Relaxed structures: Ga3AsSb2

One point defect at a time was put into Ga3AsSb2: Ga vacancy (site 3 of 4); Sb vacancy (site 2 of 3); As interstitial. The perfect cell has 24 atoms. Its lattice was held, and the atoms relaxed.

Ga3AsSb2 (Pmm2), relaxed in r2SCAN+rVV10:
{"group": "Pmm2", "cell": {"a": 4.216, "b": 12.651, "c": 5.934}, "sites": [["As", "2h", 0.5, 0.3384, 0.25], ["Ga", "1a", 0, 0, 0.9901], ["Ga", "1d", 0.5, 0.5, 0.4877], ["Ga", "2g", 0, 0.3357, 0.022], ["Ga", "2h", 0.5, 0.1785, 0.489], ["Sb", "1b", 0, 0.5, 0.7513], ["Sb", "1c", 0.5, 0, 0.2502], ["Sb", "2g", 0, 0.1728, 0.7493]]}

A neutral Ga vacancy (site 3 of 4) in Ga3AsSb2 (Pmm2), 24-atom cell, relaxed in r2SCAN:
{"group": "Amm2", "cell": {"a": 12.704, "b": 8.467, "c": 11.922}, "sites": [["As", "4c", 0.3397, 0, 0.6244], ["As", "4c", 0.3491, 0, 0.1193], ["Ga", "2b", 0.5, 0, 0.4999], ["Ga", "4c", 0.1801, 0, 0.5045], ["Ga", "4c", 0.1841, 0, 0.0116], ["Ga", "4d", 0, 0.2492, 0.7565], ["Ga", "8f", 0.342, 0.2469, 0.2371], ["Sb", "2a", 0, 0, 0.1246], ["Sb", "2a", 0, 0, 0.6229], ["Sb", "4e", 0.5, 0.2244, 0.8832], ["Sb", "8f", 0.1751, 0.2477, 0.8748]]}

A neutral Ga vacancy (site 3 of 4) in Ga3AsSb2 (Pmm2), 24-atom cell, relaxed in PBEsol:
{"group": "Amm2", "cell": {"a": 12.686, "b": 8.439, "c": 11.891}, "sites": [["As", "4c", 0.3408, 0, 0.6247], ["As", "4c", 0.3582, 0, 0.1152], ["Ga", "2b", 0.5, 0, 0.4983], ["Ga", "4c", 0.1805, 0, 0.5046], ["Ga", "4c", 0.1869, 0, 0.0132], ["Ga", "4d", 0, 0.2489, 0.7573], ["Ga", "8f", 0.344, 0.2457, 0.2366], ["Sb", "2a", 0, 0, 0.1244], ["Sb", "2a", 0, 0, 0.6228], ["Sb", "4e", 0.5, 0.2164, 0.8867], ["Sb", "8f", 0.1768, 0.2472, 0.8745]]}

A neutral Ga vacancy (site 3 of 4) in Ga3AsSb2 (Pmm2), 24-atom cell, relaxed in r2SCAN+rVV10:
{"group": "Amm2", "cell": {"a": 12.651, "b": 8.431, "c": 11.868}, "sites": [["As", "4c", 0.3401, 0, 0.6244], ["As", "4c", 0.3525, 0, 0.1181], ["Ga", "2b", 0.5, 0, 0.4992], ["Ga", "4c", 0.1803, 0, 0.5045], ["Ga", "4c", 0.1853, 0, 0.0122], ["Ga", "4d", 0, 0.2491, 0.7567], ["Ga", "8f", 0.3428, 0.2467, 0.2369], ["Sb", "2a", 0, 0, 0.1243], ["Sb", "2a", 0, 0, 0.6227], ["Sb", "4e", 0.5, 0.221, 0.8848], ["Sb", "8f", 0.1757, 0.2475, 0.8746]]}

A neutral Sb vacancy (site 2 of 3) in Ga3AsSb2 (Pmm2), 24-atom cell, spin-polarized, relaxed in r2SCAN:
{"group": "Amm2", "cell": {"a": 12.704, "b": 8.467, "c": 11.922}, "sites": [["As", "8f", 0.3413, 0.2489, 0.8759], ["Ga", "2a", 0, 0, 0.0057], ["Ga", "2a", 0, 0, 0.5066], ["Ga", "4c", 0.3361, 0, 0.9878], ["Ga", "4c", 0.3858, 0, 0.4935], ["Ga", "4e", 0.5, 0.2474, 0.7573], ["Ga", "8f", 0.1804, 0.2478, 0.7548], ["Sb", "2b", 0.5, 0, 0.1232], ["Sb", "4c", 0.1737, 0, 0.1259], ["Sb", "4c", 0.1923, 0, 0.6199], ["Sb", "4d", 0, 0.2485, 0.8742]]}

A neutral Sb vacancy (site 2 of 3) in Ga3AsSb2 (Pmm2), 24-atom cell, spin-polarized, relaxed in PBEsol:
{"group": "Amm2", "cell": {"a": 12.686, "b": 8.439, "c": 11.891}, "sites": [["As", "8f", 0.3434, 0.2482, 0.8754], ["Ga", "2a", 0, 0, 0.0089], ["Ga", "2a", 0, 0, 0.5099], ["Ga", "4c", 0.3376, 0, 0.9881], ["Ga", "4c", 0.3877, 0, 0.493], ["Ga", "4e", 0.5, 0.2317, 0.7499], ["Ga", "8f", 0.1812, 0.2475, 0.757], ["Sb", "2b", 0.5, 0, 0.1258], ["Sb", "4c", 0.1746, 0, 0.1263], ["Sb", "4c", 0.1933, 0, 0.6191], ["Sb", "4d", 0, 0.2484, 0.8743]]}

A neutral Sb vacancy (site 2 of 3) in Ga3AsSb2 (Pmm2), 24-atom cell, spin-polarized, relaxed in r2SCAN+rVV10:
{"group": "Amm2", "cell": {"a": 12.651, "b": 8.431, "c": 11.868}, "sites": [["As", "8f", 0.3428, 0.2486, 0.8756], ["Ga", "2a", 0, 0, 0.008], ["Ga", "2a", 0, 0, 0.5087], ["Ga", "4c", 0.3372, 0, 0.9878], ["Ga", "4c", 0.3878, 0, 0.4935], ["Ga", "4e", 0.5, 0.2379, 0.7523], ["Ga", "8f", 0.1812, 0.2476, 0.7564], ["Sb", "2b", 0.5, 0, 0.1248], ["Sb", "4c", 0.1744, 0, 0.1262], ["Sb", "4c", 0.1933, 0, 0.6194], ["Sb", "4d", 0, 0.2483, 0.874]]}

A neutral As interstitial in Ga3AsSb2 (Pmm2), 24-atom cell, relaxed in r2SCAN:
25
Lattice="-4.2336 0 -5.961 4.2336 0 -5.961 0 -12.7038 0" pbc="T T T"
Ga -0.076 -8.547 -11.784
As 1.085 -4.552 -9.842
Ga 1.952 -6.594 -8.972
Ga -1.938 -2.301 -9.027
Sb 0.378 -2.205 -7.74
Sb 0.013 -10.534 -7.463
Sb -0.148 -6.482 -7.367
Ga 0.148 -4.231 -6.077
Ga 0.081 -0.088 -6.15
Ga -4.148 -0.051 -5.889
Ga -0.069 -8.533 -5.768
Ga 3.889 -4.544 -5.829
As -1.712 -3.124 -5.065
Sb -1.946 -12.418 -4.506
As -2.191 -8.471 -4.5
Sb 2.118 -0.037 -4.466
As 2.057 -8.473 -4.448
As 1.911 -4.354 -4.436
Ga 2.106 -10.491 -3.017
Ga -2.105 -10.336 -2.991
Ga 2.011 -6.42 -3.048
Ga -1.544 -1.801 -3.022
Sb -0.005 -10.612 -1.458
Sb -0.141 -6.518 -1.537
Sb 0.389 -2.325 -1.21

A neutral As interstitial in Ga3AsSb2 (Pmm2), 24-atom cell, relaxed in PBEsol:
25
Lattice="-4.2197 0 -5.9456 4.2197 0 -5.9456 0 -12.6859 0" pbc="T T T"
Ga -0.083 -8.548 -11.752
As 1.071 -4.483 -9.772
Ga 1.975 -6.545 -8.969
Ga -1.923 -2.296 -9.01
Sb 0.4 -2.239 -7.743
Sb 0.002 -10.546 -7.437
Sb -0.131 -6.491 -7.371
Ga 0.123 -4.251 -6.069
Ga 0.05 -0.136 -6.145
Ga -4.158 -0.061 -5.86
Ga -0.068 -8.537 -5.762
Ga 3.882 -4.552 -5.8
As -1.71 -3.064 -5.081
Sb -1.955 -12.383 -4.49
As -2.184 -8.437 -4.498
Sb 2.076 -0.037 -4.451
As 2.044 -8.463 -4.438
As 1.89 -4.347 -4.425
Ga 2.092 -10.477 -3.008
Ga -2.108 -10.294 -2.977
Ga 2.013 -6.409 -3.046
Ga -1.481 -1.776 -3.004
Sb -0.014 -10.612 -1.452
Sb -0.125 -6.519 -1.528
Sb 0.431 -2.337 -1.171

A neutral As interstitial in Ga3AsSb2 (Pmm2), 24-atom cell, relaxed in r2SCAN+rVV10:
25
Lattice="-4.2156 0 -5.9342 4.2156 0 -5.9342 0 -12.6512 0" pbc="T T T"
Ga -0.08 -8.515 -11.728
As 1.082 -4.517 -9.789
Ga -1.924 -2.295 -8.988
Ga 1.953 -6.556 -8.936
Sb 0.389 -2.202 -7.714
Sb 0.01 -10.494 -7.431
Sb -0.145 -6.463 -7.338
Ga 0.144 -4.221 -6.057
Ga 0.07 -0.097 -6.13
Ga -4.141 -0.056 -5.858
Ga 3.868 -4.527 -5.798
Ga -0.071 -8.503 -5.741
As -1.7 -3.096 -5.05
Sb -1.943 -12.357 -4.487
As -2.184 -8.428 -4.484
As 2.044 -8.44 -4.428
As 1.893 -4.339 -4.413
Sb 2.095 -0.041 -4.444
Ga 2.093 -10.451 -3.003
Ga -2.096 -10.282 -2.975
Ga 2.003 -6.395 -3.034
Ga -1.514 -1.781 -3.006
Sb -0.136 -6.493 -1.528
Sb -0.007 -10.573 -1.448
Sb 0.403 -2.323 -1.193
